Relaxed structures: Mn2TiCrTe6

In Mn2TiCrTe6, one Mn atom in 8 (next to 6 Te and 1 Ti) was replaced by Fe, Sn or Bi. All runs used one cell of 40 atoms, in which the atoms and the lattice relaxed.

Mn2TiCrTe6 (R3), spin-polarized, relaxed in PBEsol:
{"group": "R3", "cell": {"a": 6.756, "c": 17.616}, "sites": [["Cr", "3a", 0, 0, 0.1719], ["Mn", "3a", 0, 0, 0.0041], ["Mn", "3a", 0, 0, 0.5044], ["Te", "9b", 0.0004, 0.6712, 0.2545], ["Te", "9b", 0.0037, 0.3344, 0.091], ["Ti", "3a", 0, 0, 0.671]]}

Mn2TiCrTe6 (R3), spin-polarized, relaxed in HSE06:
{"group": "R3", "cell": {"a": 7.098, "c": 18.182}, "sites": [["Cr", "3a", 0, 0, 0.8238], ["Mn", "3a", 0, 0, 0.005], ["Mn", "3a", 0, 0, 0.5054], ["Te", "9b", 0.0009, 0.3497, 0.575], ["Te", "9b", 0.0018, 0.648, 0.0756], ["Ti", "3a", 0, 0, 0.326]]}

Mn2TiCrTe6 (R3), spin-polarized, relaxed in HISS:
{"group": "R3", "cell": {"a": 7.132, "c": 18.235}, "sites": [["Cr", "3a", 0, 0, 0.1776], ["Mn", "3a", 0, 0, 0.4931], ["Mn", "3a", 0, 0, 0.9922], ["Te", "9b", 0.0189, 0.335, 0.7581], ["Te", "9b", 0.0246, 0.6868, 0.2583], ["Ti", "3a", 0, 0, 0.6759]]}

Fe substituting for Mn (next to 6 Te and 1 Ti) in Mn2TiCrTe6 (R3), 1 in 8, spin-polarized, relaxed in PBEsol:
{"group": "R3", "cell": {"a": 13.487, "c": 17.565}, "sites": [["Cr", "3a", 0, 0, 0.1702], ["Cr", "9b", 0.0001, 0.4997, 0.1718], ["Fe", "3a", 0, 0, 0.51], ["Mn", "3a", 0, 0, 0.004], ["Mn", "9b", 0.0003, 0.5004, 0.5043], ["Mn", "9b", 0.0023, 0.5014, 0.0043], ["Te", "9b", 0.0004, 0.164, 0.2534], ["Te", "9b", 0.0005, 0.6644, 0.2544], ["Te", "9b", 0.0005, 0.1688, 0.5882], ["Te", "9b", 0.0008, 0.332, 0.7571], ["Te", "9b", 0.0019, 0.8381, 0.4256], ["Te", "9b", 0.165, 0.6668, 0.4239], ["Te", "9b", 0.1655, 0.4977, 0.5883], ["Te", "9b", 0.1672, 0.6687, 0.757], ["Ti", "3a", 0, 0, 0.6685], ["Ti", "9b", 0.167, 0.8308, 0.0045]]}

Fe substituting for Mn (next to 6 Te and 1 Ti) in Mn2TiCrTe6 (R3), 1 in 8, spin-polarized, relaxed in r2SCAN:
{"group": "R3", "cell": {"a": 14.034, "c": 18.288}, "sites": [["Cr", "3a", 0, 0, 0.1747], ["Cr", "9b", 0.1667, 0.8332, 0.5084], ["Fe", "3a", 0, 0, 0.5047], ["Mn", "3a", 0, 0, 0.998], ["Mn", "9b", 0.0004, 0.5005, 0.497], ["Mn", "9b", 0.0018, 0.5013, 0.9994], ["Te", "9b", 0.0012, 0.6732, 0.923], ["Te", "9b", 0.0019, 0.1749, 0.9233], ["Te", "9b", 0.0021, 0.329, 0.4244], ["Te", "9b", 0.0025, 0.8336, 0.4256], ["Te", "9b", 0.0037, 0.8386, 0.0909], ["Te", "9b", 0.0049, 0.1659, 0.5895], ["Te", "9b", 0.1675, 0.0074, 0.2562], ["Te", "9b", 0.1692, 0.1626, 0.7572], ["Ti", "3a", 0, 0, 0.6689], ["Ti", "9b", 0.1663, 0.8318, 0.0069]]}

Fe substituting for Mn (next to 6 Te and 1 Ti) in Mn2TiCrTe6 (R3), 1 in 8, spin-polarized, relaxed in HSE06:
{"group": "R3", "cell": {"a": 14.176, "c": 18.135}, "sites": [["Cr", "3a", 0, 0, 0.1755], ["Cr", "9b", 0.1666, 0.3335, 0.5088], ["Fe", "3a", 0, 0, 0.5049], ["Mn", "3a", 0, 0, 0.9945], ["Mn", "9b", 0.0007, 0.5006, 0.4943], ["Mn", "9b", 0.0018, 0.5019, 0.9963], ["Te", "9b", 0, 0.3252, 0.4247], ["Te", "9b", 0.0003, 0.8299, 0.4259], ["Te", "9b", 0.0007, 0.6761, 0.9238], ["Te", "9b", 0.0014, 0.1775, 0.9245], ["Te", "9b", 0.0077, 0.8409, 0.0913], ["Te", "9b", 0.0083, 0.1667, 0.5904], ["Te", "9b", 0.1669, 0.0097, 0.2575], ["Te", "9b", 0.167, 0.1582, 0.7575], ["Ti", "3a", 0, 0, 0.6693], ["Ti", "9b", 0.1662, 0.8311, 0.0075]]}

Fe substituting for Mn (next to 6 Te and 1 Ti) in Mn2TiCrTe6 (R3), 1 in 8, spin-polarized, relaxed in HISS:
{"group": "R3", "cell": {"a": 14.253, "c": 18.179}, "sites": [["Cr", "3a", 0, 0, 0.1775], ["Cr", "9b", 0.1667, 0.8333, 0.5103], ["Fe", "3a", 0, 0, 0.4998], ["Mn", "3a", 0, 0, 0.9916], ["Mn", "9b", 0.0003, 0.5007, 0.9932], ["Mn", "9b", 0.0005, 0.5005, 0.4929], ["Te", "9b", 0.0005, 0.3247, 0.4246], ["Te", "9b", 0.0009, 0.8284, 0.4252], ["Te", "9b", 0.002, 0.6786, 0.9247], ["Te", "9b", 0.0024, 0.1794, 0.9251], ["Te", "9b", 0.0086, 0.8424, 0.0914], ["Te", "9b", 0.0092, 0.1647, 0.5904], ["Te", "9b", 0.1671, 0.1576, 0.7576], ["Te", "9b", 0.1683, 0.0118, 0.2584], ["Ti", "3a", 0, 0, 0.6723], ["Ti", "9b", 0.1663, 0.8318, 0.0096]]}

Sn substituting for Mn (next to 6 Te and 1 Ti) in Mn2TiCrTe6 (R3), 1 in 8, spin-polarized, relaxed in PBEsol:
{"group": "R3", "cell": {"a": 13.73, "c": 17.66}, "sites": [["Cr", "3a", 0, 0, 0.1759], ["Cr", "9b", 0.1695, 0.8286, 0.505], ["Mn", "3a", 0, 0, 0.0057], ["Mn", "9b", 0.0009, 0.5012, 0.5038], ["Mn", "9b", 0.1664, 0.34, 0.3353], ["Sn", "3a", 0, 0, 0.4917], ["Te", "9b", 0.0001, 0.3318, 0.7595], ["Te", "9b", 0.001, 0.8358, 0.7561], ["Te", "9b", 0.0048, 0.6667, 0.5889], ["Te", "9b", 0.0056, 0.8165, 0.4202], ["Te", "9b", 0.0146, 0.1851, 0.5943], ["Te", "9b", 0.1639, 0.1628, 0.093], ["Te", "9b", 0.1659, 0.0018, 0.9213], ["Te", "9b", 0.1678, 0.003, 0.2569], ["Ti", "3a", 0, 0, 0.664], ["Ti", "9b", 0.0065, 0.5005, 0.6706]]}

Sn substituting for Mn (next to 6 Te and 1 Ti) in Mn2TiCrTe6 (R3), 1 in 8, spin-polarized, relaxed in r2SCAN:
{"group": "R3", "cell": {"a": 14.113, "c": 18.611}, "sites": [["Cr", "3a", 0, 0, 0.1762], ["Cr", "9b", 0.1672, 0.8305, 0.5107], ["Mn", "3a", 0, 0, 0.0001], ["Mn", "9b", 0.1661, 0.3385, 0.3283], ["Mn", "9b", 0.1672, 0.3352, 0.831], ["Sn", "3a", 0, 0, 0.4874], ["Te", "9b", 0.0003, 0.1725, 0.924], ["Te", "9b", 0.0037, 0.6768, 0.9238], ["Te", "9b", 0.0041, 0.3292, 0.4258], ["Te", "9b", 0.0053, 0.8412, 0.0915], ["Te", "9b", 0.0069, 0.819, 0.42], ["Te", "9b", 0.0123, 0.168, 0.5919], ["Te", "9b", 0.1678, 0.1623, 0.7595], ["Te", "9b", 0.169, 0.0086, 0.2571], ["Ti", "3a", 0, 0, 0.6808], ["Ti", "9b", 0.0035, 0.4977, 0.6722]]}

Sn substituting for Mn (next to 6 Te and 1 Ti) in Mn2TiCrTe6 (R3), 1 in 8, spin-polarized, relaxed in HSE06:
{"group": "R3", "cell": {"a": 14.186, "c": 18.555}, "sites": [["Cr", "3a", 0, 0, 0.1759], ["Cr", "9b", 0.166, 0.8311, 0.512], ["Mn", "3a", 0, 0, 0.9973], ["Mn", "9b", 0.1658, 0.3383, 0.3251], ["Mn", "9b", 0.1671, 0.3355, 0.8284], ["Sn", "3a", 0, 0, 0.4855], ["Te", "9b", 0.0038, 0.6791, 0.9257], ["Te", "9b", 0.0039, 0.3259, 0.426], ["Te", "9b", 0.005, 0.8182, 0.4209], ["Te", "9b", 0.0094, 0.8427, 0.0915], ["Te", "9b", 0.0138, 0.1644, 0.5912], ["Te", "9b", 0.1579, 0.4908, 0.592], ["Te", "9b", 0.1678, 0.0103, 0.2578], ["Te", "9b", 0.1679, 0.1593, 0.7601], ["Ti", "3a", 0, 0, 0.6839], ["Ti", "9b", 0.0024, 0.4961, 0.6724]]}

Sn substituting for Mn (next to 6 Te and 1 Ti) in Mn2TiCrTe6 (R3), 1 in 8, spin-polarized, relaxed in HISS:
{"group": "R3", "cell": {"a": 14.23, "c": 18.617}, "sites": [["Cr", "3a", 0, 0, 0.177], ["Cr", "9b", 0.1659, 0.8319, 0.5133], ["Mn", "3a", 0, 0, 0.9946], ["Mn", "9b", 0.1659, 0.3377, 0.3224], ["Mn", "9b", 0.1668, 0.3353, 0.827], ["Sn", "3a", 0, 0, 0.4854], ["Te", "9b", 0.0007, 0.1777, 0.9259], ["Te", "9b", 0.0046, 0.3252, 0.4255], ["Te", "9b", 0.0049, 0.6808, 0.926], ["Te", "9b", 0.0051, 0.8196, 0.4212], ["Te", "9b", 0.0105, 0.8435, 0.0913], ["Te", "9b", 0.0137, 0.1614, 0.5912], ["Te", "9b", 0.169, 0.0122, 0.2581], ["Te", "9b", 0.1693, 0.1588, 0.7601], ["Ti", "3a", 0, 0, 0.6866], ["Ti", "9b", 0.0021, 0.4961, 0.6741]]}

Bi substituting for Mn (next to 6 Te and 1 Ti) in Mn2TiCrTe6 (R3), 1 in 8, spin-polarized, relaxed in PBEsol:
{"group": "R3", "cell": {"a": 13.765, "c": 17.805}, "sites": [["Bi", "3a", 0, 0, 0.4873], ["Cr", "3a", 0, 0, 0.1781], ["Cr", "9b", 0.1691, 0.8278, 0.5049], ["Mn", "3a", 0, 0, 0.0059], ["Mn", "9b", 0.166, 0.3334, 0.837], ["Mn", "9b", 0.167, 0.3435, 0.3349], ["Te", "9b", 0.0002, 0.3345, 0.0935], ["Te", "9b", 0.001, 0.6722, 0.9214], ["Te", "9b", 0.0027, 0.8367, 0.7573], ["Te", "9b", 0.006, 0.8093, 0.4171], ["Te", "9b", 0.0168, 0.1843, 0.5953], ["Te", "9b", 0.1623, 0.161, 0.0937], ["Te", "9b", 0.1654, 0.0026, 0.9207], ["Te", "9b", 0.1674, 0.4971, 0.9245], ["Ti", "3a", 0, 0, 0.6696], ["Ti", "9b", 0.0107, 0.5021, 0.67]]}

Bi substituting for Mn (next to 6 Te and 1 Ti) in Mn2TiCrTe6 (R3), 1 in 8, spin-polarized, relaxed in r2SCAN:
{"group": "R3", "cell": {"a": 14.17, "c": 18.639}, "sites": [["Bi", "3a", 0, 0, 0.4861], ["Cr", "3a", 0, 0, 0.1771], ["Cr", "9b", 0.1681, 0.83, 0.5104], ["Mn", "3a", 0, 0, 0.0002], ["Mn", "9b", 0.1659, 0.3388, 0.328], ["Mn", "9b", 0.1666, 0.3353, 0.8301], ["Te", "9b", 0.001, 0.1719, 0.9237], ["Te", "9b", 0.0028, 0.3274, 0.4263], ["Te", "9b", 0.0038, 0.6771, 0.9225], ["Te", "9b", 0.0048, 0.8422, 0.0916], ["Te", "9b", 0.0078, 0.8126, 0.4184], ["Te", "9b", 0.0151, 0.1724, 0.5961], ["Te", "9b", 0.167, 0.1616, 0.7598], ["Te", "9b", 0.1701, 0.0094, 0.2575], ["Ti", "3a", 0, 0, 0.6808], ["Ti", "9b", 0.0059, 0.4999, 0.6714]]}

Bi substituting for Mn (next to 6 Te and 1 Ti) in Mn2TiCrTe6 (R3), 1 in 8, spin-polarized, relaxed in HSE06:
{"group": "R3", "cell": {"a": 14.266, "c": 18.51}, "sites": [["Bi", "3a", 0, 0, 0.4857], ["Cr", "3a", 0, 0, 0.1769], ["Cr", "9b", 0.1676, 0.8307, 0.5114], ["Mn", "3a", 0, 0, 0.9971], ["Mn", "9b", 0.1665, 0.3376, 0.3244], ["Mn", "9b", 0.1666, 0.3357, 0.8274], ["Te", "9b", 0.0006, 0.1753, 0.9251], ["Te", "9b", 0.0031, 0.325, 0.4259], ["Te", "9b", 0.0035, 0.6801, 0.9241], ["Te", "9b", 0.0052, 0.811, 0.4199], ["Te", "9b", 0.0091, 0.8438, 0.0916], ["Te", "9b", 0.017, 0.17, 0.5959], ["Te", "9b", 0.1665, 0.1584, 0.7605], ["Te", "9b", 0.1687, 0.0112, 0.2583], ["Ti", "3a", 0, 0, 0.6829], ["Ti", "9b", 0.0039, 0.4982, 0.6718]]}

Bi substituting for Mn (next to 6 Te and 1 Ti) in Mn2TiCrTe6 (R3), 1 in 8, spin-polarized, relaxed in HISS:
{"group": "R3", "cell": {"a": 14.301, "c": 18.595}, "sites": [["Bi", "3a", 0, 0, 0.4861], ["Cr", "3a", 0, 0, 0.1773], ["Cr", "9b", 0.1674, 0.8316, 0.513], ["Mn", "3a", 0, 0, 0.9941], ["Mn", "9b", 0.1665, 0.3362, 0.3215], ["Mn", "9b", 0.1665, 0.3355, 0.826], ["Te", "9b", 0.0016, 0.1775, 0.9257], ["Te", "9b", 0.0038, 0.3245, 0.4253], ["Te", "9b", 0.0045, 0.6819, 0.9247], ["Te", "9b", 0.005, 0.8121, 0.4201], ["Te", "9b", 0.0099, 0.8443, 0.091], ["Te", "9b", 0.0163, 0.1668, 0.5959], ["Te", "9b", 0.1679, 0.158, 0.7606], ["Te", "9b", 0.1695, 0.0131, 0.2583], ["Ti", "3a", 0, 0, 0.6864], ["Ti", "9b", 0.0032, 0.4977, 0.6738]]}
